Relaxed structures: Li2Ti7Nb6O30

A uniaxial stress strained Li2Ti7Nb6O30 along [1-100]. Positive strain is tensile. Indices refer to the conventional cell of the ordered crystal (P3). The atoms and the rest of the lattice relaxed, so that the only stress is the imposed one.

Li2Ti7Nb6O30 (P3), relaxed in HSE06:
{"group": "P3", "cell": {"a": 5.123, "c": 23.276}, "sites": [["Li", "1a", 0, 0, 0.0746], ["Li", "1c", "2/3", "1/3", 0.465], ["Nb", "1a", 0, 0, 0.1989], ["Nb", "1a", 0, 0, 0.5012], ["Nb", "1a", 0, 0, 0.802], ["Nb", "1b", "1/3", "2/3", 0.4082], ["Nb", "1b", "1/3", "2/3", 0.8901], ["Nb", "1c", "2/3", "1/3", 0.5933], ["O", "3d", 0.0001, 0.327, 0.7486], ["O", "3d", 0.0159, 0.4279, 0.3456], ["O", "3d", 0.0228, 0.4176, 0.9523], ["O", "3d", 0.0352, 0.7039, 0.4496], ["O", "3d", 0.0496, 0.7212, 0.8475], ["O", "3d", 0.3246, 0.0602, 0.1513], ["O", "3d", 0.3292, 0.3286, 0.2522], ["O", "3d", 0.3367, 0.0633, 0.5478], ["O", "3d", 0.3933, 0.3705, 0.0499], ["O", "3d", 0.4257, 0.4092, 0.6555], ["Ti", "1b", "1/3", "2/3", 0.0169], ["Ti", "1b", "1/3", "2/3", 0.2829], ["Ti", "1b", "1/3", "2/3", 0.6936], ["Ti", "1c", "2/3", "1/3", 0.1137], ["Ti", "1c", "2/3", "1/3", 0.3064], ["Ti", "1c", "2/3", "1/3", 0.7184], ["Ti", "1c", "2/3", "1/3", 0.987]]}

Li2Ti7Nb6O30 (P3), relaxed in PBEsol:
{"group": "P3", "cell": {"a": 5.124, "c": 23.27}, "sites": [["Li", "1a", 0, 0, 0.075], ["Li", "1c", "2/3", "1/3", 0.4675], ["Nb", "1a", 0, 0, 0.1992], ["Nb", "1a", 0, 0, 0.5009], ["Nb", "1a", 0, 0, 0.8017], ["Nb", "1b", "1/3", "2/3", 0.4079], ["Nb", "1b", "1/3", "2/3", 0.8903], ["Nb", "1c", "2/3", "1/3", 0.5937], ["O", "3d", 0.0024, 0.3285, 0.7487], ["O", "3d", 0.0157, 0.4248, 0.3455], ["O", "3d", 0.0222, 0.4145, 0.9522], ["O", "3d", 0.0321, 0.7017, 0.4494], ["O", "3d", 0.0453, 0.7167, 0.8474], ["O", "3d", 0.3251, 0.0573, 0.1512], ["O", "3d", 0.3303, 0.3277, 0.252], ["O", "3d", 0.337, 0.059, 0.5476], ["O", "3d", 0.392, 0.3693, 0.05], ["O", "3d", 0.4221, 0.406, 0.6555], ["Ti", "1b", "1/3", "2/3", 0.0169], ["Ti", "1b", "1/3", "2/3", 0.2829], ["Ti", "1b", "1/3", "2/3", 0.6942], ["Ti", "1c", "2/3", "1/3", 0.1133], ["Ti", "1c", "2/3", "1/3", 0.3058], ["Ti", "1c", "2/3", "1/3", 0.7184], ["Ti", "1c", "2/3", "1/3", 0.9873]]}

Li2Ti7Nb6O30 (P3), relaxed in r2SCAN:
{"group": "P3", "cell": {"a": 5.128, "c": 23.328}, "sites": [["Li", "1a", 0, 0, 0.0744], ["Li", "1c", "2/3", "1/3", 0.4663], ["Nb", "1a", 0, 0, 0.1988], ["Nb", "1a", 0, 0, 0.5012], ["Nb", "1a", 0, 0, 0.8022], ["Nb", "1b", "1/3", "2/3", 0.4081], ["Nb", "1b", "1/3", "2/3", 0.8902], ["Nb", "1c", "2/3", "1/3", 0.5935], ["O", "3d", 0.0019, 0.3286, 0.7488], ["O", "3d", 0.016, 0.4227, 0.3455], ["O", "3d", 0.0226, 0.4122, 0.9523], ["O", "3d", 0.0316, 0.7009, 0.4496], ["O", "3d", 0.0434, 0.7149, 0.8477], ["O", "3d", 0.3247, 0.0544, 0.151], ["O", "3d", 0.3305, 0.3283, 0.2519], ["O", "3d", 0.337, 0.0576, 0.5477], ["O", "3d", 0.3904, 0.3675, 0.0499], ["O", "3d", 0.4202, 0.4037, 0.6556], ["Ti", "1b", "1/3", "2/3", 0.0174], ["Ti", "1b", "1/3", "2/3", 0.2826], ["Ti", "1b", "1/3", "2/3", 0.6937], ["Ti", "1c", "2/3", "1/3", 0.1136], ["Ti", "1c", "2/3", "1/3", 0.3063], ["Ti", "1c", "2/3", "1/3", 0.7187], ["Ti", "1c", "2/3", "1/3", 0.9867]]}

Li2Ti7Nb6O30 (P3), -1.5% uniaxial strain along [1-100], relaxed in HSE06:
45
Lattice="4.3716 2.5779 0.0051 -4.3698 2.5748 -0.0008 0.0161 0.0196 23.3328" pbc="T T T"
Ti -1.469 2.579 0.394
O 2.675 1.676 1.157
O 0.104 1.957 1.166
O 1.614 4.071 1.169
Li 0 0.007 1.745
Ti 1.434 2.588 2.65
O 1.186 0.977 3.516
O 2.958 3.104 3.525
O 0.252 3.623 3.542
Nb 0.02 0.021 4.634
O 0.017 1.688 5.873
O -1.431 4.307 5.897
O 1.451 4.295 5.883
Ti -1.438 2.575 6.603
Ti 1.517 2.594 7.145
O -1.771 1.142 8.055
O -0.048 2.996 8.061
O -2.501 3.578 8.064
Nb -1.438 2.663 9.517
O -0.119 1.649 10.498
O -2.899 1.925 10.49
O -1.284 4.24 10.482
Li 1.489 2.649 10.927
Nb 0.062 0.098 11.686
O 1.209 1.036 12.827
O 2.899 3.121 12.767
O 0.265 3.584 12.754
Nb 1.425 2.665 13.85
O 2.529 1.583 15.311
O 0.066 2.149 15.299
O 1.774 4.023 15.289
Ti -1.48 2.613 16.19
Ti 1.457 2.557 16.76
O -2.935 3.415 17.469
O 2.938 3.415 17.477
O -0.011 3.472 17.468
Nb -0.031 5.13 18.721
O -0.195 1.573 19.764
O -2.932 1.981 19.774
O -1.235 4.188 19.797
Nb -1.437 2.55 20.771
O -1.696 1.14 22.211
O -0.08 3.071 22.223
O -2.552 3.528 22.232
Ti 1.491 2.571 23.033

Li2Ti7Nb6O30 (P3), -1.5% uniaxial strain along [1-100], relaxed in PBEsol:
45
Lattice="4.3706 2.5737 0.0016 -4.3708 2.574 -0.0014 0.0084 0.0009 23.3281" pbc="T T T"
Ti -1.467 2.578 0.389
O 2.678 1.683 1.158
O 0.102 1.951 1.166
O 1.61 4.072 1.169
Li 0.003 0.009 1.754
Ti 1.443 2.578 2.64
O 1.203 0.97 3.512
O 2.958 3.117 3.521
O 0.24 3.611 3.536
Nb -4.347 2.584 4.639
O 0.034 1.687 5.875
O 2.941 1.735 5.885
O 1.45 4.28 5.873
Ti -1.438 2.573 6.603
Ti 1.507 2.573 7.131
O -1.757 1.132 8.057
O -0.045 3.006 8.061
O -2.518 3.572 8.058
Nb -1.437 2.607 9.512
O -0.118 1.623 10.489
O -2.912 1.887 10.484
O -1.299 4.223 10.481
Li 1.474 2.604 10.927
Nb 0.03 0.031 11.686
O 1.232 1.006 12.806
O 2.892 3.14 12.768
O 0.232 3.555 12.758
Nb 1.428 2.599 13.851
O 2.533 1.581 15.298
O 0.053 2.123 15.294
O 1.748 4.019 15.286
Ti -1.495 2.591 16.197
Ti 1.444 2.563 16.753
O -1.439 0.853 17.47
O -2.942 3.404 17.462
O -0.031 3.463 17.465
Nb 4.343 2.561 18.709
O -0.182 1.578 19.761
O -2.938 1.95 19.768
O -1.266 4.19 19.784
Nb -1.447 2.561 20.77
O -1.692 1.121 22.205
O -0.083 3.076 22.212
O -2.574 3.512 22.218
Ti 1.485 2.563 23.032

Li2Ti7Nb6O30 (P3), -3% uniaxial strain along [1-100], relaxed in HSE06:
45
Lattice="4.3044 2.5909 0.0113 -4.3039 2.59 -0.0048 0.044 0.0299 23.4071" pbc="T T T"
Ti -1.453 2.59 0.392
O 2.66 1.676 1.153
O 0.11 1.952 1.174
O 1.59 4.077 1.182
Li 0.003 0.008 1.751
Ti 1.396 2.609 2.657
O 1.203 0.969 3.518
O 2.924 3.117 3.531
O 0.242 3.628 3.566
Nb 0.045 0.037 4.64
O 0.03 1.689 5.881
O -1.398 4.329 5.919
O 1.442 4.308 5.899
Ti -1.399 2.593 6.626
Ti 1.541 2.618 7.164
O -1.713 1.145 8.074
O -0.028 3.019 8.081
O -2.476 3.588 8.087
Nb -1.414 2.734 9.541
O -0.092 1.686 10.536
O -2.844 1.957 10.527
O -1.258 4.292 10.508
Li 1.481 2.715 10.969
Nb 0.083 0.171 11.725
O 2.852 3.165 12.799
O 0.236 3.632 12.796
O 1.216 1.066 12.884
Nb 1.369 2.727 13.898
O 1.743 4.052 15.341
O 2.527 1.607 15.371
O 0.077 2.15 15.351
Ti -1.473 2.658 16.241
Ti 1.45 2.563 16.811
O -2.869 3.433 17.517
O -0.008 3.487 17.525
O 2.908 3.422 17.554
Nb -0.039 5.136 18.789
O -0.148 1.578 19.824
O -2.859 1.979 19.834
O -1.213 4.207 19.882
Nb -1.378 2.533 20.842
O -1.622 1.139 22.275
O -0.043 3.091 22.298
O -2.502 3.532 22.313
Ti 1.517 2.568 23.112

Li2Ti7Nb6O30 (P3), -3% uniaxial strain along [1-100], relaxed in r2SCAN:
45
Lattice="4.3077 2.5895 0.0075 -4.3083 2.5904 -0.0031 0.0289 0.0204 23.4578" pbc="T T T"
Ti -1.455 2.593 0.399
O 2.669 1.688 1.153
O 0.107 1.941 1.172
O 1.577 4.086 1.179
Li 0.005 0.012 1.759
Ti 1.401 2.602 2.657
O 1.231 0.954 3.515
O 2.928 3.144 3.529
O 0.218 3.616 3.566
Nb -4.261 2.619 4.647
O 0.045 1.691 5.893
O -1.4 4.332 5.923
O 1.446 4.297 5.902
Ti -1.398 2.591 6.637
Ti 1.539 2.606 7.184
O -1.685 1.131 8.095
O -0.027 3.045 8.1
O -2.497 3.578 8.102
Nb -1.413 2.704 9.562
O -2.855 1.927 10.548
O -1.281 4.287 10.533
O -0.089 1.671 10.554
Li 1.47 2.69 11.006
Nb 0.067 0.129 11.756
O 2.843 3.186 12.832
O 0.201 3.597 12.818
O 1.243 1.03 12.912
Nb 1.364 2.691 13.929
O 2.53 1.616 15.399
O 0.055 2.12 15.383
O 1.698 4.062 15.37
Ti -1.494 2.646 16.274
Ti 1.431 2.568 16.852
O -2.886 3.429 17.562
O 2.893 3.441 17.588
O -0.033 3.486 17.57
Nb -0.047 5.147 18.833
O -0.136 1.595 19.87
O -2.882 1.948 19.883
O -1.263 4.223 19.921
Nb -1.395 2.549 20.889
O -1.617 1.124 22.324
O -0.055 3.115 22.341
O -2.547 3.516 22.357
Ti 1.505 2.568 23.151

Li2Ti7Nb6O30 (P3), -4.5% uniaxial strain along [1-100], relaxed in HSE06:
45
Lattice="4.2376 2.6016 0.0116 -4.2376 2.6015 -0.0043 0.0444 0.0333 23.4712" pbc="T T T"
Ti -1.444 2.6 0.388
O 2.636 1.683 1.144
O 0.107 1.952 1.175
O 1.557 4.089 1.189
Li 0.005 0.016 1.764
Ti 1.358 2.619 2.659
O 1.214 0.962 3.516
O 2.886 3.133 3.533
O 0.226 3.635 3.581
Nb 0.063 0.041 4.647
O 0.05 1.689 5.892
O -1.362 4.341 5.937
O 1.433 4.313 5.909
Ti -1.363 2.601 6.647
Ti 1.555 2.624 7.183
O -1.653 1.146 8.093
O -0.007 3.038 8.104
O -2.445 3.59 8.104
Nb -1.382 2.761 9.562
O -1.243 4.313 10.532
O -0.075 1.694 10.566
O -2.794 1.958 10.557
Li 1.463 2.742 11.032
Nb 0.097 0.186 11.755
O 2.794 3.19 12.822
O 0.204 3.651 12.832
O 1.211 1.07 12.935
Nb 1.325 2.75 13.938
O 2.492 1.628 15.419
O 0.055 2.151 15.393
O 1.682 4.074 15.381
Ti -1.485 2.682 16.284
Ti 1.416 2.578 16.854
O 2.848 3.449 17.609
O -2.841 3.454 17.564
O -0.029 3.51 17.574
Nb -0.049 5.155 18.846
O -0.137 1.587 19.876
O -2.825 1.979 19.897
O -1.229 4.231 19.941
Nb -1.339 2.554 20.903
O -1.581 1.149 22.337
O -0.036 3.117 22.357
O -2.485 3.542 22.381
Ti 1.519 2.575 23.176

Li2Ti7Nb6O30 (P3), -4.5% uniaxial strain along [1-100], relaxed in r2SCAN:
45
Lattice="4.241 2.6001 0.0083 -4.2418 2.6015 -0.0025 0.0299 0.0261 23.5298" pbc="T T T"
Ti -1.446 2.602 0.395
O 2.646 1.694 1.145
O 0.105 1.939 1.175
O 1.545 4.095 1.187
Li 0.007 0.02 1.775
Ti 1.363 2.612 2.66
O 1.242 0.947 3.514
O 2.889 3.159 3.532
O 0.204 3.622 3.585
Nb -4.175 2.635 4.655
O 0.064 1.69 5.905
O -1.362 4.342 5.943
O 1.438 4.3 5.915
Ti -1.361 2.599 6.66
Ti 1.554 2.613 7.206
O -1.625 1.133 8.116
O -0.006 3.064 8.125
O -2.467 3.578 8.122
Nb -1.382 2.737 9.587
O -0.071 1.682 10.589
O -2.805 1.931 10.58
O -1.265 4.311 10.561
Li 1.453 2.722 11.073
Nb 0.084 0.15 11.791
O 2.787 3.211 12.86
O 0.169 3.617 12.855
O 1.233 1.038 12.968
Nb 1.318 2.72 13.974
O 0.033 2.122 15.43
O 1.639 4.085 15.414
O 2.497 1.641 15.454
Ti -1.505 2.672 16.322
Ti 1.397 2.582 16.9
O -2.857 3.451 17.616
O -0.053 3.509 17.625
O 2.833 3.47 17.649
Nb -0.061 5.166 18.898
O -0.125 1.606 19.928
O -2.846 1.95 19.952
O -1.278 4.248 19.989
Nb -1.358 2.568 20.958
O -1.575 1.135 22.392
O -0.047 3.143 22.408
O -2.527 3.526 22.433
Ti 1.507 2.575 23.223

Li2Ti7Nb6O30 (P3), -4.5% uniaxial strain along [1-100], other dimensions held, relaxed in HSE06:
45
Lattice="4.2376 2.5619 0 -4.2376 2.5619 0 0 0 23.277" pbc="T T T"
Ti -1.448 2.561 0.393
O 2.628 1.685 1.133
O 0.1 1.91 1.154
O 1.528 4.044 1.165
Li -0.002 0.019 1.745
Ti 1.364 2.559 2.632
O 1.232 0.921 3.479
O 2.874 3.13 3.492
O 0.181 3.554 3.535
Nb -4.194 2.579 4.602
O 0.06 1.662 5.839
O 1.421 4.224 5.845
O -1.381 4.273 5.862
Ti -1.376 2.55 6.583
Ti 1.52 2.563 7.118
O -1.639 1.107 8.028
O -0.025 3.016 8.031
O -2.474 3.51 8.026
Nb -1.393 2.657 9.484
O -1.281 4.229 10.449
O -0.083 1.631 10.467
O -2.821 1.872 10.456
Li 1.431 2.645 10.962
Nb 0.059 0.1 11.664
O 2.788 3.153 12.736
O 0.169 3.522 12.708
O 1.239 0.983 12.815
Nb 1.326 2.63 13.819
O 1.618 4.009 15.25
O 2.475 1.603 15.288
O 0.024 2.072 15.265
Ti -1.5 2.596 16.154
Ti 1.39 2.538 16.718
O -1.417 0.862 17.445
O -2.868 3.382 17.434
O -0.067 3.448 17.433
Nb -0.05 5.082 18.691
O -0.145 1.58 19.72
O -2.871 1.894 19.752
O -1.308 4.187 19.757
Nb -1.374 2.548 20.727
O -1.6 1.104 22.163
O -0.088 3.102 22.168
O -2.554 3.457 22.188
Ti 1.466 2.53 22.967

Li2Ti7Nb6O30 (P3), -4.5% uniaxial strain along [1-100], other dimensions held, relaxed in PBEsol:
45
Lattice="4.2376 2.5619 0 -4.2376 2.5619 0 0 0 23.2698" pbc="T T T"
Ti -1.445 2.563 0.387
O 2.636 1.687 1.133
O 0.1 1.903 1.155
O 1.528 4.046 1.166
Li 0.004 0.02 1.75
Ti 1.371 2.557 2.624
O 1.257 0.913 3.47
O 2.88 3.148 3.485
O 0.174 3.544 3.536
Nb -4.185 2.579 4.606
O 0.073 1.664 5.838
O 1.424 4.217 5.842
O -1.373 4.279 5.859
Ti -1.371 2.554 6.585
Ti 1.521 2.561 7.111
O -1.621 1.101 8.035
O -0.018 3.036 8.034
O -2.486 3.508 8.024
Nb -1.389 2.639 9.479
O -2.824 1.853 10.45
O -1.285 4.233 10.448
O -0.08 1.622 10.462
Li 1.425 2.629 10.972
Nb 0.05 0.07 11.664
O 2.792 3.178 12.741
O 0.151 3.504 12.701
O 1.26 0.971 12.807
Nb 1.335 2.605 13.821
O 1.602 4.024 15.241
O 2.487 1.616 15.276
O 0.015 2.055 15.256
Ti -1.508 2.593 16.156
Ti 1.381 2.547 16.71
O -1.421 0.884 17.439
O -2.873 3.385 17.43
O -0.078 3.455 17.432
Nb 4.18 2.532 18.684
O -0.132 1.599 19.709
O -2.875 1.879 19.747
O -1.338 4.207 19.752
Nb -1.385 2.56 20.723
O -1.592 1.099 22.147
O -0.085 3.123 22.155
O -2.573 3.452 22.174
Ti 1.466 2.534 22.963

Li2Ti7Nb6O30 (P3), -4.5% uniaxial strain along [1-100], other dimensions held, relaxed in r2SCAN:
45
Lattice="4.2414 2.5642 0 -4.2414 2.5642 0 0 0 23.3264" pbc="T T T"
Ti -1.447 2.564 0.397
O 2.641 1.693 1.133
O 0.099 1.899 1.156
O 1.522 4.053 1.166
Li 0.002 0.019 1.753
Ti 1.371 2.559 2.634
O 1.257 0.908 3.475
O 2.881 3.16 3.49
O 0.163 3.546 3.536
Nb -4.195 2.579 4.61
O 0.066 1.667 5.849
O 1.426 4.222 5.852
O -1.38 4.281 5.872
Ti -1.375 2.554 6.598
Ti 1.519 2.562 7.14
O -2.498 3.503 8.046
O -1.614 1.094 8.051
O -0.023 3.049 8.053
Nb -1.392 2.647 9.506
O -0.075 1.631 10.491
O -2.827 1.857 10.478
O -1.293 4.24 10.474
Li 1.428 2.638 10.998
Nb 0.053 0.081 11.695
O 0.149 3.508 12.733
O 1.263 0.972 12.839
O 2.789 3.187 12.766
Nb 1.333 2.619 13.851
O 2.5 1.62 15.314
O 0.02 2.047 15.293
O 1.596 4.031 15.278
Ti -1.504 2.596 16.184
Ti 1.387 2.546 16.755
O -1.421 0.877 17.485
O -2.869 3.386 17.474
O -0.072 3.452 17.477
Nb -0.051 5.096 18.739
O -0.122 1.601 19.762
O -2.875 1.871 19.798
O -1.337 4.21 19.803
Nb -1.382 2.557 20.772
O -1.581 1.093 22.204
O -0.086 3.131 22.209
O -2.581 3.448 22.229
Ti 1.467 2.535 23.008
